Relaxed structures: In2SbAs

Films of In2SbAs with (11-20) faces were cut to different thicknesses. Each has the bulk's composition, and bare surfaces. Indices refer to the conventional cell of the ordered crystal (R3m). On the cubic axes of the simpler crystal in which Sb and As aren't told apart, (11-20) is of the type {110}. The in-plane lattice was held at the bulk's, and all atoms relaxed.

The (11-20) surface of In2SbAs (R3m), 4.4 Å film, relaxed in PBEsol (VASP):
8
Lattice="7.7323 -0.0027 0 -2.5717 7.2871 0 0 0 15.2228" pbc="T T F"
Sb -1.092 3.506 6.062
As 1.496 7.144 6.332
In 6.199 1.024 7.323
In 1.142 4.717 7.292
In 2.428 1.074 7.931
In 4.913 4.668 7.9
As 2.782 3.5 8.89
Sb -2.378 7.15 9.16
